Cubic ZrRuPdGa from first principles

ZrRuPdGa was derived from ZrRuCoGa (F-43m) by replacing Co by Pd.

PBEsol: plane-wave DFT (our DFT code), gave the structure
HSE06: hybrid DFT (our DFT code), relaxed for itself

Computing times, on virtual CPUs of a shared AMD EPYC server
Method | k-points | One run
PBEsol (our DFT code) | 10×10×10 | 22 s on 1 CPU
r2SCAN (our DFT code) | 10×10×10 | 31 s on 1 CPU
r2SCAN-L (VASP) | 10×10×10 | not given
HISS (our DFT code) | 8×8×8 | 30 s on 4 CPUs
HSE06 (our DFT code) | 8×8×8 | 33 s on 4 CPUs
One run is the wall time to compute the 4-atom cell from scratch, at fixed geometry with those k-points, plus any analysis of its bands, orbitals and charges, which differs between methods.

A machine-learned potential finds that this structure, once disturbed, distorts and gains at least 27 meV per atom. The plasma energy is the unscreened one, from the bands' slopes on the Fermi surface, which was sampled on a fine grid of its own, and not on the k-mesh. It is not the plasmon's energy, which is shifted by transitions between bands. Among metals that have been measured, Drude fits to optical data mostly come within 10% of such values for simple and noble metals. They are up to about 40% lower for transition metals and their compounds, and lower still for strongly correlated ones. The product ρλ of resistivity and mean free path follows from the Fermi surface alone, which was sampled on a fine grid of its own, and not on the k-mesh. It assumes one mean free path λ for all electrons, and gives neither ρ nor λ by itself. The smaller it is, the less resistivity a thin film's or wire's surfaces add. As a guide to real films it is rough: among metals that have been measured, fits to resistivity against thickness match it for some, and are larger for most, at times tenfold. HSE06 tends to make a metal's bands too wide and its moments too large, so a GGA is often nearer to measurement.

data_ZrRuPdGa
_symmetry_space_group_name_H-M 'F-43m'
_symmetry_Int_Tables_number 216
_cell_length_a 6.294
_cell_length_b 6.294
_cell_length_c 6.294
_cell_angle_alpha 90
_cell_angle_beta 90
_cell_angle_gamma 90
loop_
_atom_site_label
_atom_site_fract_x
_atom_site_fract_y
_atom_site_fract_z
Pd1 0.25 0.25 0.25
Ga1 0 0 0.5
Zr1 0 0 0
Ru1 0.25 0.25 0.75

Method | Formation energy (eV/atom) | Volume per atom (Å³) | Drude plasma energy (mean over directions), in eV | Resistivity times mean free path, ρλ (mean over directions), in 10⁻¹⁶ Ω m²
PBEsol | −0.613 | 15.58 | 4.39 | 10.6
HSE06 | −0.772 | 15.79 | n/a | n/a

It has no band gap in PBEsol. It has none in HISS or HSE06 either.

At 0 K, PBEsol finds it unstable against strain, though the hybrid HISS in our DFT code finds no imaginary vibration at the zone centre.